Crystal record: KAgPbF6 (P312)

This crystal was derived from CsNaPbF6 (P312) by replacing Na by Ag, then replacing Cs by K.

We optimised the atoms and lattice with plane-wave r2SCAN, keeping the symmetry. We then ran the hybrid DD-r2SCANH+SOC on the result. For comparison we relaxed it with the hybrid HSE06 and PBEsol.

Computing times, on virtual CPUs of a shared Intel Xeon server
Method | k-points | One run
r2SCAN | 5×5×4 | 1.9 min on 1 CPU
PBEsol | 5×5×4 | 1.9 min on 1 CPU
r2SCAN+SOC | 5×5×4 | 2.9 min on 1 CPU
HSE06 | 4×4×4 | 2.4 min on 2 CPUs
DD-r2SCANH+SOC | 3×3×2 | 8.5 min on 2 CPUs
One run is the wall time to compute the 9-atom cell from scratch, at fixed geometry with those k-points, plus any analysis of its bands, orbitals and charges, which differs between methods. One run of DD-r2SCANH+SOC leaves out the run for its permittivity. Semilocal runs correct the energies, forces and stresses of HSE06 for a coarse k-mesh, and a single run's time leaves them out.

DD-r2SCANH is a dielectric-dependent global hybrid on r2SCAN, whose share of exact exchange is 1/ε∞. By the cell's electronic permittivity in r2SCAN, 1/ε∞ is 45.0%. The HSE06 k-mesh is coarse, which can put its gap about 0.05 eV off.

data_KAgPbF6
_symmetry_space_group_name_H-M 'P312'
_symmetry_Int_Tables_number 149
_cell_length_a 6.093
_cell_length_b 6.093
_cell_length_c 5.262
_cell_angle_alpha 90
_cell_angle_beta 90
_cell_angle_gamma 120
loop_
_atom_site_label
_atom_site_fract_x
_atom_site_fract_y
_atom_site_fract_z
F1 0.6606 0.0457 0.2812
Ag1 0.3333 0.6667 0.5
K1 0 0 0
Pb1 0.6667 0.3333 0.5

K has 6 F at 2.67 Å; Ag has 6 F at 2.46 Å; Pb has 6 F at 2.08 Å.

Property | r2SCAN | HSE06 | PBEsol | DD-r2SCANH+SOC
Band gap (eV) | 1.50 | 3.30 | 0.93 | 5.98
Formation energy (eV/atom) | −2.155 | −2.058 | −1.941 | n/a
Volume per atom (Å³) | 18.80 | 19.65 | 19.06 | n/a
Bulk modulus (GPa) | n/a | 20 | 21 | n/a
Harmonic-mean electron mass (m_e) | 0.935 | 0.879 | 0.968 | n/a
Long-wavelength refractive index | 1.49 | n/a | n/a | n/a
Shear modulus (GPa) | n/a | 8 | 8 | n/a
Debye temperature from elasticity (K) | n/a | 167 | 161 | n/a
Highest TO phonon at Γ (cm⁻¹) | 492 | 514 | 465 | n/a

In r2SCAN the gap is nearly direct; the valence edge is mainly Ag d; the conduction edge is mainly F p and Pb s.

At 0 K, r2SCAN finds a vibration that is very soft or unstable, though PBEsol finds no imaginary vibration at the zone centre.